Relaxed structures: MgZnSe2

Films of MgZnSe2 with (11-20) faces were cut to different thicknesses. Each has the bulk's composition, and bare surfaces. Indices refer to the conventional cell of the ordered crystal (R3m). On the cubic axes of the simpler crystal in which Mg and Zn aren't told apart, (11-20) is of the type {110}. The in-plane lattice was held at the bulk's, and all atoms relaxed.

The (11-20) surface of MgZnSe2 (R3m), 4.0 Å film, relaxed in LDA (GPAW):
8
Lattice="7.029 0.0013 0 -2.3108 6.5851 0 0 0 15.0204" pbc="T T F"
Se 5.626 0.863 6.23
Se 1.01 4.359 6.427
Zn 1.383 6.563 7.208
Mg -0.918 3.033 7.319
Mg -2.073 6.326 7.701
Zn 2.539 3.27 7.813
Se 2.166 1.067 8.593
Se 4.47 4.156 8.791

The (11-20) surface of MgZnSe2 (R3m), 6.1 Å film, relaxed in LDA (GPAW):
12
Lattice="7.029 0.0013 0 -2.3108 6.5851 0 0 0 17.0408" pbc="T T F"
Se 5.794 0.779 6.305
Se 1.235 4.175 6.421
Mg -1.035 3.204 6.776
Zn 1.437 6.452 6.978
Mg 6.864 0.111 8.52
Se 2.27 0.954 8.52
Zn 2.162 3.421 8.52
Se 4.489 4.167 8.52
Zn 1.437 6.452 10.063
Mg -1.035 3.204 10.265
Se 1.235 4.175 10.62
Se 5.794 0.779 10.736

The (11-20) surface of MgZnSe2 (R3m), 8.1 Å film, relaxed in LDA (GPAW):
16
Lattice="7.029 0.0013 0 -2.3108 6.5851 0 0 0 19.0612" pbc="T T F"
Se 5.764 0.788 6.207
Se 1.253 4.183 6.448
Mg -0.967 3.143 6.928
Zn 1.472 6.452 7.049
Mg 6.926 0.049 8.308
Zn 2.25 3.377 8.46
Se 2.294 0.925 8.562
Se 4.55 4.138 8.636
Se 5.706 0.845 10.425
Se 1.138 4.218 10.499
Zn 3.406 0.085 10.601
Mg 5.77 3.342 10.753
Zn 2.628 3.159 12.012
Mg -2.122 6.436 12.133
Se 2.408 0.89 12.613
Se 4.609 4.08 12.854
